CoAl4O7 (C2/c)

The starting structure is that of CdAl4O7 (C2/c), with Cd replaced by Co.

Method
VASP relaxed the atoms and the lattice in PBE+U, with PBE PAW potentials (O, Al, Co), a 520 eV cutoff, Gaussian smearing of 0.05 eV, U = 3.32 eV on Co d and 3×3×5 k-points along the computed cell's own vectors. r2SCAN was run once at that geometry, with no U, from the same starting spins. The spins are collinear and spin–orbit coupling is left out, so no moment has an orbital part. An atom's moment is the part within a sphere round it, so the atoms' moments needn't add up to the cell's. In a test, such moments on V to Ni lay typically 0.2 to 0.4 μB from measured ordered moments. In a test, a search of spin orders like the one below ended with antiparallel spins for three in four known antiferromagnets, and with parallel ones for seven in eight ferromagnets.

Computing times, on virtual CPUs of a shared server
Method | k-points | Work | Runs | Total CPU time
PBE+U (VASP) | 3×3×5 | 1 cell of 24 atoms, relaxed | 3 | 60 min
r2SCAN (VASP) | 3×3×5 | 1 cell of 24 atoms, fixed geometry | 1 | 40 min
A total includes any relaxation, mostly from another method's geometry, and further runs for band edges, spin states, other properties or references, whose cells and meshes can differ.

The PBE+U formation energy is against the pure elements, each relaxed by the same method but with no U on Co. It includes the fitted corrections of Wang et al. (2021) that the Materials Project uses: −0.687 eV for each O and −1.638 eV for each Co. In a test on known compounds, such values lay typically 0.05 eV per atom from measured enthalpies, and over 0.18 in one case of ten. It doesn't show whether the crystal is stable against other compounds.

Structure
The crystal is monoclinic (C2/c). Its 24-atom cell in fractional coordinates:
a, b, c = 7.613, 7.613, 5.343 Å; α, β, γ = 103.1°, 103.1°, 70.19°
O 0.4626 0.5374 0.25
O 0.5374 0.4626 0.75
O 0.0291 0.1861 0.6194
O 0.8139 0.9709 0.8806
O 0.9709 0.8139 0.3806
O 0.1861 0.0291 0.1194
O 0.8636 0.3513 0.1287
O 0.6487 0.1364 0.3713
O 0.1364 0.6487 0.8713
O 0.3513 0.8636 0.6287
O 0.7545 0.6452 0.5499
O 0.3548 0.2455 0.9501
O 0.2455 0.3548 0.4501
O 0.6452 0.7545 0.0499
Al 0.0679 0.2324 0.3284
Al 0.7676 0.9321 0.1716
Al 0.9321 0.7676 0.6716
Al 0.2324 0.0679 0.8284
Al 0.6832 0.5585 0.2096
Al 0.4415 0.3168 0.2904
Al 0.3168 0.4415 0.7904
Al 0.5585 0.6832 0.7096
Co 0.2145 0.7855 0.25
Co 0.7855 0.2145 0.75

Spin moments in μB, in the same order of atoms:
PBE+U: 0.02 0.02 0.04 0.04 0.04 0.04 0.03 0.03 0.03 0.03 0.00 0.00 0.00 0.00 0.00 0.00 0.00 0.00 0.00 0.00 0.00 0.00 2.75 2.75
r2SCAN: 0.03 0.03 0.05 0.05 0.05 0.05 0.04 0.04 0.04 0.04 0.00 0.00 0.00 0.00 0.00 0.00 0.00 0.00 0.00 0.00 0.00 0.00 2.71 2.71

Results
Net spin moment of the 24-atom cell: PBE+U gives 6.00 μB, r2SCAN gives 6.00 μB
Formation energy: PBE+U gives −3.054 eV/atom
Volume: PBE+U gives 11.66 Å³ per atom

In PBE+U the state given has parallel spins, and a gap at the computed k-points. Its spins started with sizes of 4 μB on Co. The crystal was first relaxed from a start with parallel spins, and one other pattern of signs was then tried at that geometry. The first state is the one given. The other had antiparallel spins that cancel, and lay within 1 meV per atom of Co of it, above or below. So small a difference leaves the true order open. The relaxation kept the symmetry of the atoms and their starting spins. Any distortions of under 0.02 Å were then averaged out.